Relaxed structures: Cd2ZnTe3

In Cd2ZnTe3, one Cd atom in 12 (site 1 of 2) was replaced by Cu or Ag. All runs used one cell of 36 atoms, in which the atoms and the lattice relaxed.

Cd2ZnTe3 (Cc), relaxed in r2SCAN+D4:
{"group": "Cc", "cell": {"a": 7.805, "b": 13.566, "c": 7.783, "beta": 109.19}, "sites": [["Cd", "4a", 0.0002, 0.0844, 0.9999], ["Cd", "4a", 0.498, 0.2459, 0.0001], ["Te", "4a", 0.358, 0.4157, 0.1166], ["Te", "4a", 0.3794, 0.24, 0.6173], ["Te", "4a", 0.3838, 0.0748, 0.1394], ["Zn", "4a", 0.4997, 0.0797, 0.5011]]}

Cu substituting for Cd (site 1 of 2) in Cd2ZnTe3 (Cc), 1 in 12, relaxed in r2SCAN:
36
Lattice="1.3239 -6.7666 7.3434 1.3292 6.7695 7.3452 -10.3377 -0.0031 7.3425" pbc="T T T"
Te 0.127 1.136 2.592
Cd -1.236 -1.095 3.631
Te -5.2 1.023 6.335
Te -1.163 -1.139 6.459
Te -1.309 3.509 6.453
Cu 1.323 -5.627 7.345
Cd -2.514 -3.485 7.308
Zn -6.514 -1.061 7.341
Cd -2.556 1.144 7.366
Te -6.485 -1.024 10.01
Te 1.307 -1.015 9.991
Te -2.569 5.757 9.982
Te -2.598 -3.52 10.135
Te 1.29 3.25 10.144
Te -2.413 1.143 10.19
Te -6.508 3.261 10.171
Zn -3.842 -5.686 11.006
Cd 0.104 -3.385 10.973
Cd -3.842 -1.145 11.02
Zn -7.786 1.08 10.974
Cd -3.826 3.445 11.019
Cd -7.725 -3.34 11.096
Zn 0.091 1.08 11.082
Te -7.779 0.995 13.641
Te 0.225 1.012 13.73
Te -3.708 -1.141 13.838
Te -3.897 3.535 13.834
Te -7.886 -3.418 13.9
Te -7.709 5.793 13.904
Cd -5.181 -3.425 14.686
Zn -8.995 -1.144 14.667
Zn -1.172 -1.045 14.655
Cd -5.143 1.142 14.673
Cd -8.956 3.375 14.665
Te -5.012 1.142 17.5
Cd -6.417 -1.128 18.439

Cu substituting for Cd (site 1 of 2) in Cd2ZnTe3 (Cc), 1 in 12, relaxed in PBEsol:
36
Lattice="1.3082 -6.6992 7.2716 1.3138 6.7026 7.2737 -10.2388 -0.0031 7.2749" pbc="T T T"
Te 0.119 1.125 2.555
Cd -1.224 -1.082 3.599
Te -5.15 1.015 6.278
Te -1.154 -1.129 6.397
Te -1.297 3.473 6.391
Cd -2.492 -3.449 7.237
Cu 1.308 -5.569 7.272
Zn -6.455 -1.054 7.27
Cd -2.532 1.132 7.295
Te -6.425 -1.016 9.916
Te 1.292 -1.009 9.897
Te -2.545 5.697 9.889
Te -2.574 -3.481 10.036
Te 1.274 3.222 10.044
Te -2.394 1.131 10.09
Te -6.447 3.229 10.07
Zn -3.808 -5.629 10.903
Cd 0.1 -3.354 10.869
Cd -3.81 -1.132 10.914
Zn -7.718 1.07 10.872
Cd -3.792 3.409 10.912
Cd -7.653 -3.306 10.99
Zn 0.088 1.07 10.981
Te -7.708 0.99 13.515
Te 0.228 1.007 13.605
Te -3.679 -1.13 13.703
Te -3.861 3.497 13.699
Te -7.814 -3.396 13.767
Te -7.646 5.744 13.772
Cd -5.135 -3.389 14.542
Zn -8.906 -1.136 14.529
Zn -1.166 -1.031 14.514
Cd -5.098 1.132 14.532
Cd -8.871 3.345 14.525
Te -4.974 1.13 17.331
Cd -6.359 -1.12 18.263

Cu substituting for Cd (site 1 of 2) in Cd2ZnTe3 (Cc), 1 in 12, relaxed in HSE06:
36
Lattice="1.3313 -6.7804 7.3612 1.3462 6.7864 7.3641 -10.3678 -0.0098 7.3491" pbc="T T T"
Te 0.138 1.136 2.608
Cd -1.238 -1.094 3.633
Te -5.211 1.027 6.355
Te -1.161 -1.14 6.466
Te -1.302 3.506 6.461
Cd -2.516 -3.485 7.32
Cu 1.328 -5.638 7.357
Zn -6.53 -1.077 7.355
Cd -2.56 1.143 7.367
Te -6.493 -1.042 10.04
Te 1.324 -1.022 10.027
Te -2.56 5.76 10.01
Te -2.593 -3.522 10.151
Te -2.425 1.141 10.194
Te -6.511 3.276 10.187
Te 1.309 3.266 10.169
Zn -3.847 -5.699 11.031
Cd 0.11 -3.396 10.993
Cd -3.845 -1.148 11.041
Zn -7.795 1.084 10.999
Cd -3.827 3.448 11.04
Cd -7.752 -3.357 11.112
Zn 0.086 1.089 11.105
Te -7.782 1.009 13.682
Te 0.222 1.021 13.762
Te -7.888 -3.424 13.921
Te -3.718 -1.149 13.861
Te -3.884 3.529 13.859
Te -7.717 5.785 13.927
Cd -5.191 -3.431 14.715
Zn -9.008 -1.147 14.692
Zn -1.171 -1.048 14.682
Cd -5.139 1.141 14.706
Cd -8.982 3.381 14.693
Te -5.015 1.142 17.537
Cd -6.425 -1.13 18.474

Ag substituting for Cd (site 1 of 2) in Cd2ZnTe3 (Cc), 1 in 12, relaxed in r2SCAN:
36
Lattice="1.3454 -6.8031 7.3752 1.3482 6.8038 7.3754 -10.3566 -0.0021 7.3484" pbc="T T T"
Te 0.147 1.144 2.767
Cd -1.245 -1.12 3.679
Te -5.205 1.02 6.332
Te -1.145 -1.15 6.511
Te -1.306 3.537 6.503
Zn -6.486 -1.087 7.341
Ag 1.32 -5.652 7.373
Cd -2.514 -3.488 7.352
Cd -2.558 1.148 7.359
Te -6.475 -1.017 10.014
Te 1.333 -1.019 10.036
Te -2.555 5.79 10.02
Te -2.576 -3.54 10.182
Te -2.432 1.146 10.186
Te -6.495 3.263 10.174
Te 1.304 3.264 10.196
Zn -3.83 -5.716 11.035
Cd -3.835 -1.156 11.049
Zn -7.753 1.086 11.04
Cd -3.815 3.465 11.047
Cd 0.123 -3.38 11.053
Cd -7.725 -3.337 11.08
Zn 0.071 1.081 11.076
Te -7.743 1.019 13.706
Te 0.095 1.008 13.716
Te -7.814 -3.305 13.881
Te -3.705 -1.152 13.875
Te -3.863 3.54 13.87
Te -7.634 5.699 13.889
Cd -5.142 -3.455 14.721
Zn -8.984 -1.105 14.712
Zn -1.188 -1.068 14.719
Cd -5.106 1.149 14.739
Cd -8.968 3.37 14.719
Te -4.989 1.15 17.565
Cd -6.389 -1.153 18.458

Ag substituting for Cd (site 1 of 2) in Cd2ZnTe3 (Cc), 1 in 12, relaxed in PBEsol:
36
Lattice="1.3273 -6.7337 7.3018 1.3297 6.7346 7.3022 -10.2594 -0.0016 7.2832" pbc="T T T"
Te 0.136 1.131 2.723
Cd -1.234 -1.108 3.646
Te -5.157 1.014 6.277
Te -1.142 -1.139 6.448
Te -1.296 3.499 6.44
Ag 1.307 -5.595 7.299
Cd -2.497 -3.453 7.28
Zn -6.429 -1.077 7.272
Cd -2.537 1.136 7.29
Te -6.418 -1.008 9.921
Te 1.315 -1.013 9.94
Te -2.535 5.728 9.927
Te -2.556 -3.5 10.081
Te -2.415 1.134 10.088
Te -6.438 3.232 10.074
Te 1.286 3.234 10.093
Zn -3.799 -5.656 10.931
Cd 0.114 -3.348 10.946
Cd -3.804 -1.143 10.942
Zn -7.687 1.076 10.937
Cd -3.785 3.428 10.94
Cd -7.655 -3.303 10.976
Zn 0.066 1.071 10.973
Te -7.677 1.01 13.578
Te 0.102 1.004 13.592
Te -3.679 -1.138 13.739
Te -3.835 3.502 13.735
Te -7.751 -3.287 13.751
Te -7.579 5.653 13.759
Cd -5.101 -3.415 14.576
Zn -8.904 -1.097 14.575
Zn -1.183 -1.054 14.577
Cd -5.067 1.138 14.597
Cd -8.887 3.338 14.579
Te -4.957 1.138 17.395
Cd -6.337 -1.143 18.281

Ag substituting for Cd (site 1 of 2) in Cd2ZnTe3 (Cc), 1 in 12, relaxed in r2SCAN+D4:
36
Lattice="1.3404 -6.7741 7.3424 1.3435 6.775 7.3427 -10.3081 -0.0022 7.3136" pbc="T T T"
Te 0.147 1.138 2.753
Cd -1.239 -1.116 3.662
Te -5.18 1.015 6.302
Te -1.139 -1.145 6.482
Te -1.299 3.522 6.474
Ag 1.313 -5.627 7.34
Cd -2.5 -3.475 7.318
Zn -6.455 -1.082 7.307
Cd -2.547 1.144 7.325
Te -6.443 -1.012 9.967
Te 1.329 -1.014 9.99
Te -2.541 5.766 9.974
Te -2.561 -3.525 10.136
Te -2.42 1.141 10.141
Te -6.463 3.249 10.128
Te 1.3 3.249 10.151
Zn -3.81 -5.691 10.985
Cd 0.126 -3.364 11.003
Cd -7.687 -3.322 11.028
Cd -3.816 -1.152 10.999
Zn -7.715 1.081 10.99
Zn 0.072 1.075 11.026
Cd -3.794 3.452 10.996
Te -7.705 1.013 13.642
Te 0.098 1.003 13.654
Te -7.777 -3.292 13.818
Te -3.686 -1.148 13.813
Te -3.842 3.527 13.808
Te -7.598 5.676 13.827
Zn -8.941 -1.099 14.645
Cd -5.116 -3.441 14.654
Zn -1.18 -1.063 14.654
Cd -5.081 1.145 14.672
Cd -8.923 3.354 14.651
Te -4.964 1.145 17.487
Cd -6.358 -1.149 18.374

Ag substituting for Cd (site 1 of 2) in Cd2ZnTe3 (Cc), 1 in 12, relaxed in HSE06:
36
Lattice="1.3512 -6.814 7.3951 1.3588 6.816 7.3956 -10.3883 -0.0055 7.3625" pbc="T T T"
Te 0.152 1.144 2.777
Cd -1.249 -1.12 3.681
Te -5.218 1.028 6.358
Te -1.15 -1.149 6.518
Te -1.303 3.53 6.511
Ag 1.33 -5.665 7.392
Cd -2.522 -3.487 7.366
Zn -6.505 -1.097 7.363
Cd -2.566 1.147 7.372
Te -6.487 -1.032 10.052
Te 1.344 -1.027 10.074
Te -2.554 5.79 10.052
Te -2.577 -3.538 10.2
Te -2.443 1.146 10.201
Te -6.505 3.28 10.198
Te 1.32 3.279 10.22
Zn -3.838 -5.723 11.066
Cd -7.753 -3.354 11.106
Cd 0.122 -3.39 11.075
Cd -3.84 -1.157 11.074
Zn -7.768 1.09 11.07
Zn 0.068 1.089 11.105
Cd -3.823 3.465 11.073
Te -7.756 1.028 13.752
Te 0.101 1.02 13.758
Te -7.826 -3.316 13.913
Te -3.717 -1.155 13.904
Te -3.862 3.534 13.9
Te -7.654 5.696 13.919
Zn -9.01 -1.11 14.748
Cd -5.155 -3.454 14.76
Zn -1.186 -1.071 14.754
Cd -5.112 1.147 14.776
Cd -8.999 3.374 14.754
Te -5.001 1.149 17.606
Cd -6.404 -1.151 18.502
